NaLaPb2O6 (Amm2)

NaLaPb2O6 was built from NaLaTi2O6 (Cm; itself made from BaTiO3 by substitution) by replacing Ti by Pb.

Method
Structure relaxed by PBEsol in the program VASP. Relaxed separately: the machine-learned potential SevenNet-0.

Computing times, on virtual CPUs of a shared server
Method | k-points | One run
PBEsol (VASP) | 8×8×4 | 3.5 min on 2 CPUs
r2SCAN (VASP) | 8×8×4 | 5 min on 4 CPUs
SevenNet-0 | n/a | under 1 s on 1 CPU
One run is the wall time to compute the 10-atom cell from scratch, at fixed geometry with those k-points, plus any analysis of its bands, orbitals and charges, which differs between methods.

A machine-learned potential finds that this structure, once disturbed, distorts and gains at least 110 meV per atom.

Structure
{"space_group": "Amm2 (No. 38)", "abc_angstrom": [8.546, 5.884, 6], "angles": [90, 90, 90], "sites": [["O", "8f", 0.2963, 0.2556, 0.2622], ["O", "2a", 0, 0, 0.558], ["O", "2b", 0.5, 0, 0.542], ["Na", "2a", 0, 0, 0.9449], ["Pb", "4c", 0.2458, 0, 0.5001], ["La", "2b", 0.5, 0, 0.964]]}

Properties
Property | PBEsol | SevenNet-0
Formation energy (eV/atom) | −1.622 | −1.575
Volume per atom (Å³) | 15.08 | 15.59

It has no band gap in PBEsol, and the states at the Fermi level are mainly O p.

Stability
At 0 K, SevenNet-0 finds it unstable, with imaginary vibration at the zone centre (down to 135i cm⁻¹).